Relaxed structures: AgAuCu4

A uniaxial stress strained AgAuCu4 along [010]. Positive strain is tensile. Indices refer to the conventional cell of the ordered crystal (C2/m). The atoms and the rest of the lattice relaxed, so that the only stress is the imposed one.

AgAuCu4 (C2/m), relaxed in r2SCAN (VASP):
{"group": "C2/m", "cell": {"a": 11.509, "b": 3.678, "c": 7.668, "beta": 90.03}, "sites": [["Ag", "4i", 0.0875, 0.5, 0.6243], ["Au", "4i", 0.0893, 0.5, 0.1258], ["Cu", "4i", 0.0895, 0, 0.8749], ["Cu", "4i", 0.092, 0, 0.3748], ["Cu", "4i", 0.2477, 0.5, 0.8747], ["Cu", "4i", 0.2486, 0.5, 0.3754]]}

AgAuCu4 (C2/m), relaxed in PBEsol (GPAW):
{"group": "C2/m", "cell": {"a": 11.449, "b": 3.666, "c": 7.648, "beta": 90.01}, "sites": [["Ag", "4i", 0.0873, 0.5, 0.376], ["Au", "4i", 0.0889, 0.5, 0.8738], ["Cu", "4i", 0.0891, 0, 0.1259], ["Cu", "4i", 0.0911, 0, 0.6241], ["Cu", "4i", 0.2474, 0.5, 0.1258], ["Cu", "4i", 0.249, 0.5, 0.6243]]}

AgAuCu4 (C2/m), -0.5% uniaxial strain along [010], relaxed in r2SCAN (VASP):
{"group": "C2/m", "cell": {"a": 11.53, "b": 3.659, "c": 7.689, "beta": 90.02}, "sites": [["Ag", "4i", 0.0873, 0.5, 0.6243], ["Au", "4i", 0.0891, 0.5, 0.1258], ["Cu", "4i", 0.0896, 0, 0.8749], ["Cu", "4i", 0.0922, 0, 0.3748], ["Cu", "4i", 0.2475, 0.5, 0.8747], ["Cu", "4i", 0.2484, 0.5, 0.3754]]}

AgAuCu4 (C2/m), -0.5% uniaxial strain along [010], relaxed in PBEsol (GPAW):
{"group": "C2/m", "cell": {"a": 11.472, "b": 3.648, "c": 7.665, "beta": 90.01}, "sites": [["Ag", "4i", 0.0871, 0.5, 0.376], ["Au", "4i", 0.0887, 0.5, 0.8738], ["Cu", "4i", 0.0892, 0, 0.1259], ["Cu", "4i", 0.0912, 0, 0.6241], ["Cu", "4i", 0.2472, 0.5, 0.1258], ["Cu", "4i", 0.2488, 0.5, 0.6243]]}

AgAuCu4 (C2/m), -1% uniaxial strain along [010], relaxed in r2SCAN (VASP):
{"group": "C2/m", "cell": {"a": 11.554, "b": 3.64, "c": 7.709, "beta": 90.01}, "sites": [["Ag", "4i", 0.0872, 0.5, 0.6243], ["Au", "4i", 0.089, 0.5, 0.1258], ["Cu", "4i", 0.0898, 0, 0.8749], ["Cu", "4i", 0.0923, 0, 0.3748], ["Cu", "4i", 0.2473, 0.5, 0.8746], ["Cu", "4i", 0.2482, 0.5, 0.3754]]}

AgAuCu4 (C2/m), -1% uniaxial strain along [010], relaxed in PBEsol (GPAW):
{"group": "C2/m", "cell": {"a": 11.496, "b": 3.63, "c": 7.683, "beta": 90.02}, "sites": [["Ag", "4i", 0.087, 0.5, 0.376], ["Au", "4i", 0.0886, 0.5, 0.8738], ["Cu", "4i", 0.0893, 0, 0.1259], ["Cu", "4i", 0.0913, 0, 0.6241], ["Cu", "4i", 0.247, 0.5, 0.1258], ["Cu", "4i", 0.2486, 0.5, 0.6243]]}

AgAuCu4 (C2/m), -1.5% uniaxial strain along [010], relaxed in r2SCAN (VASP):
{"group": "C2/m", "cell": {"a": 11.58, "b": 3.622, "c": 7.729, "beta": 90.01}, "sites": [["Ag", "4i", 0.087, 0.5, 0.3757], ["Au", "4i", 0.0889, 0.5, 0.8742], ["Cu", "4i", 0.09, 0, 0.1251], ["Cu", "4i", 0.0923, 0, 0.6251], ["Cu", "4i", 0.2471, 0.5, 0.1254], ["Cu", "4i", 0.248, 0.5, 0.6246]]}

AgAuCu4 (C2/m), -1.5% uniaxial strain along [010], relaxed in PBEsol (GPAW):
{"group": "C2/m", "cell": {"a": 11.522, "b": 3.612, "c": 7.7, "beta": 90.03}, "sites": [["Ag", "4i", 0.0868, 0.5, 0.376], ["Au", "4i", 0.0885, 0.5, 0.8738], ["Cu", "4i", 0.0894, 0, 0.1259], ["Cu", "4i", 0.0915, 0, 0.624], ["Cu", "4i", 0.2467, 0.5, 0.1258], ["Cu", "4i", 0.2484, 0.5, 0.6243]]}

AgAuCu4 (C2/m), -1.5% uniaxial strain along [010], other dimensions held, relaxed in r2SCAN (VASP):
{"group": "C2/m", "cell": {"a": 11.51, "b": 3.622, "c": 7.67, "beta": 90.03}, "sites": [["Ag", "4i", 0.0872, 0.5, 0.6242], ["Au", "4i", 0.0889, 0.5, 0.1259], ["Cu", "4i", 0.0899, 0, 0.8747], ["Cu", "4i", 0.0919, 0, 0.3751], ["Cu", "4i", 0.2473, 0.5, 0.8746], ["Cu", "4i", 0.2482, 0.5, 0.3755]]}

AgAuCu4 (C2/m), -1.5% uniaxial strain along [010], other dimensions held, relaxed in PBEsol (GPAW):
{"group": "C2/m", "cell": {"a": 11.449, "b": 3.612, "c": 7.647, "beta": 90.01}, "sites": [["Ag", "4i", 0.087, 0.5, 0.376], ["Au", "4i", 0.0886, 0.5, 0.8737], ["Cu", "4i", 0.0894, 0, 0.1261], ["Cu", "4i", 0.0911, 0, 0.6239], ["Cu", "4i", 0.2469, 0.5, 0.1259], ["Cu", "4i", 0.2486, 0.5, 0.6242]]}
